Relaxed structures: AgAl4

In AgAl4, one Al atom in 32 (site 3 of 5) was replaced by Si, Ga or Sn. All runs used one cell of 40 atoms, in which the atoms and the lattice relaxed.

AgAl4 (P-6m2), relaxed in PBEsol (VASP):
{"group": "P-6m2", "cell": {"a": 2.883, "c": 22.682}, "sites": [["Ag", "2g", 0, 0, 0.098], ["Al", "1b", 0, 0, 0.5], ["Al", "1c", "1/3", "2/3", 0], ["Al", "2g", 0, 0, 0.2979], ["Al", "2h", "1/3", "2/3", 0.1975], ["Al", "2h", "1/3", "2/3", 0.399]]}

AgAl4 (P-6m2), relaxed in LAK (VASP):
{"group": "P-6m2", "cell": {"a": 2.876, "c": 23.116}, "sites": [["Ag", "2g", 0, 0, 0.102], ["Al", "1b", 0, 0, 0.5], ["Al", "1c", "1/3", "2/3", 0], ["Al", "2g", 0, 0, 0.3033], ["Al", "2h", "1/3", "2/3", 0.205], ["Al", "2h", "1/3", "2/3", 0.4017]]}

Si substituting for Al (site 3 of 5) in AgAl4 (P-6m2), 1 in 32, relaxed in PBEsol (VASP):
{"group": "P3m1", "cell": {"a": 5.733, "c": 22.849}, "sites": [["Ag", "1b", "1/3", "2/3", 0.0979], ["Ag", "1b", "1/3", "2/3", 0.9024], ["Ag", "3d", 0.3333, 0.1666, 0.0978], ["Ag", "3d", 0.3333, 0.1667, 0.9025], ["Al", "1a", 0, 0, 0.0002], ["Al", "1a", 0, 0, 0.1975], ["Al", "1a", 0, 0, 0.6002], ["Al", "1a", 0, 0, 0.803], ["Al", "1b", "1/3", "2/3", 0.2976], ["Al", "1b", "1/3", "2/3", 0.4997], ["Al", "1b", "1/3", "2/3", 0.7018], ["Al", "3d", 0.0001, 0.5001, 0.0002], ["Al", "3d", 0.0009, 0.5005, 0.399], ["Al", "3d", 0.3302, 0.1651, 0.299], ["Al", "3d", 0.3307, 0.1653, 0.4987], ["Al", "3d", 0.3328, 0.1664, 0.7018], ["Al", "3d", 0.5001, 0.0001, 0.803], ["Al", "3d", 0.5005, 0.0009, 0.1973], ["Al", "3d", 0.5005, 0.0011, 0.6009], ["Si", "1a", 0, 0, 0.3994]]}

Ga substituting for Al (site 3 of 5) in AgAl4 (P-6m2), 1 in 32, relaxed in PBEsol (VASP):
{"group": "P3m1", "cell": {"a": 5.763, "c": 22.738}, "sites": [["Ag", "1b", "1/3", "2/3", 0.0975], ["Ag", "1b", "1/3", "2/3", 0.902], ["Ag", "3d", 0.3333, 0.1667, 0.9022], ["Ag", "3d", 0.3334, 0.1667, 0.0977], ["Al", "1a", 0, 0, 0], ["Al", "1a", 0, 0, 0.1972], ["Al", "1a", 0, 0, 0.601], ["Al", "1a", 0, 0, 0.8029], ["Al", "1b", "1/3", "2/3", 0.2981], ["Al", "1b", "1/3", "2/3", 0.4999], ["Al", "1b", "1/3", "2/3", 0.7023], ["Al", "3d", 0.0001, 0.5, 0.9999], ["Al", "3d", 0.0002, 0.5001, 0.6014], ["Al", "3d", 0.0006, 0.5003, 0.197], ["Al", "3d", 0.3333, 0.1667, 0.7022], ["Al", "3d", 0.3336, 0.1668, 0.5004], ["Al", "3d", 0.3337, 0.1668, 0.2975], ["Al", "3d", 0.5, 0.0001, 0.8028], ["Al", "3d", 0.5003, 0.0007, 0.399], ["Ga", "1a", 0, 0, 0.3991]]}

Sn substituting for Al (site 3 of 5) in AgAl4 (P-6m2), 1 in 32, relaxed in PBEsol (VASP):
{"group": "P3m1", "cell": {"a": 5.777, "c": 22.967}, "sites": [["Ag", "1b", "1/3", "2/3", 0.0948], ["Ag", "1b", "1/3", "2/3", 0.9023], ["Ag", "3d", 0.3332, 0.1666, 0.9024], ["Ag", "3d", 0.3334, 0.1667, 0.0953], ["Al", "1a", 0, 0, 0.1938], ["Al", "1a", 0, 0, 0.604], ["Al", "1a", 0, 0, 0.8042], ["Al", "1a", 0, 0, 0.9989], ["Al", "1b", "1/3", "2/3", 0.2969], ["Al", "1b", "1/3", "2/3", 0.5009], ["Al", "1b", "1/3", "2/3", 0.7049], ["Al", "3d", 0.0021, 0.501, 0.6047], ["Al", "3d", 0.0027, 0.5013, 0.1935], ["Al", "3d", 0.3329, 0.1665, 0.7043], ["Al", "3d", 0.3386, 0.1693, 0.2926], ["Al", "3d", 0.3391, 0.1695, 0.5051], ["Al", "3d", 0.5001, 0.0003, 0.9987], ["Al", "3d", 0.5002, 0.0003, 0.8042], ["Al", "3d", 0.5014, 0.0028, 0.3991], ["Sn", "1a", 0, 0, 0.3995]]}

Sn substituting for Al (site 3 of 5) in AgAl4 (P-6m2), 1 in 32, relaxed in LAK (VASP):
{"group": "P3m1", "cell": {"a": 5.79, "c": 23.24}, "sites": [["Ag", "1b", "1/3", "2/3", 0.099], ["Ag", "1b", "1/3", "2/3", 0.8981], ["Ag", "3d", 0.3332, 0.1666, 0.8981], ["Ag", "3d", 0.3333, 0.1667, 0.1003], ["Al", "1a", 0, 0, 0.2025], ["Al", "1a", 0, 0, 0.6008], ["Al", "1a", 0, 0, 0.796], ["Al", "1a", 0, 0, 0.9992], ["Al", "1b", "1/3", "2/3", 0.3022], ["Al", "1b", "1/3", "2/3", 0.5007], ["Al", "1b", "1/3", "2/3", 0.6992], ["Al", "3d", 0.0023, 0.5012, 0.6016], ["Al", "3d", 0.0031, 0.5016, 0.2018], ["Al", "3d", 0.333, 0.1665, 0.6987], ["Al", "3d", 0.3399, 0.1699, 0.2982], ["Al", "3d", 0.3403, 0.1701, 0.5048], ["Al", "3d", 0.5002, 0.0003, 0.7961], ["Al", "3d", 0.5002, 0.0005, 0.999], ["Al", "3d", 0.5015, 0.0029, 0.4016], ["Sn", "1a", 0, 0, 0.4017]]}
